Relaxed structures: WB

In WB, a fraction x of the W atoms was replaced by Fe. Every composition used one cell of 16 atoms with 8 of these sites, and the atoms and the lattice relaxed.

FeW3B4 (Pc), spin-polarized, relaxed in PBEsol (VASP):
{"group": "Pc", "cell": {"a": 4.342, "b": 4.343, "c": 8.58, "beta": 104.56}, "sites": [["B", "2a", 0.1489, 0.3704, 0.808], ["B", "2a", 0.343, 0.1254, 0.6835], ["B", "2a", 0.6604, 0.1187, 0.3099], ["B", "2a", 0.8397, 0.3764, 0.1836], ["Fe", "2a", 0.8113, 0.1173, 0.6218], ["W", "2a", 0.2031, 0.1264, 0.3962], ["W", "2a", 0.2982, 0.3721, 0.1011], ["W", "2a", 0.6955, 0.381, 0.8958]]}

Fe5W3B8 (C2), spin-polarized, relaxed in PBEsol (VASP):
{"group": "C2", "cell": {"a": 4.237, "b": 15.803, "c": 4.237, "beta": 90.43}, "sites": [["B", "2a", 0, 0.1674, 0], ["B", "2a", 0, 0.8402, 0], ["B", "2b", 0, 0.34, 0.5], ["B", "2b", 0, 0.66, 0.5], ["B", "4c", 0.2425, 0.4056, 0.242], ["B", "4c", 0.2486, 0.0982, 0.2488], ["Fe", "2a", 0, 0.305, 0], ["Fe", "2a", 0, 0.696, 0], ["Fe", "2b", 0, 0.1957, 0.5], ["Fe", "4c", 0.2475, 0.9425, 0.2547], ["W", "2b", 0, 0.8007, 0.5], ["W", "4c", 0.249, 0.0512, 0.7522]]}

Fe3WB4 (Pc), spin-polarized, relaxed in PBEsol (VASP):
{"group": "Pc", "cell": {"a": 4.184, "b": 4.187, "c": 8.087, "beta": 105.08}, "sites": [["B", "2a", 0.1594, 0.3743, 0.8138], ["B", "2a", 0.3296, 0.1182, 0.6741], ["B", "2a", 0.6532, 0.1249, 0.3139], ["B", "2a", 0.8511, 0.3667, 0.1876], ["Fe", "2a", 0.1938, 0.119, 0.3907], ["Fe", "2a", 0.3095, 0.3768, 0.1107], ["Fe", "2a", 0.8023, 0.1308, 0.6096], ["W", "2a", 0.701, 0.3715, 0.8997]]}

FeB (I41/amd), spin-polarized, relaxed in r2SCAN (VASP):
{"group": "I4_1/amd", "origin": 2, "cell": {"a": 2.919, "c": 15.339}, "sites": [["B", "8e", 0, 0.25, 0.0329], ["Fe", "8e", 0, 0.25, 0.1764]]}
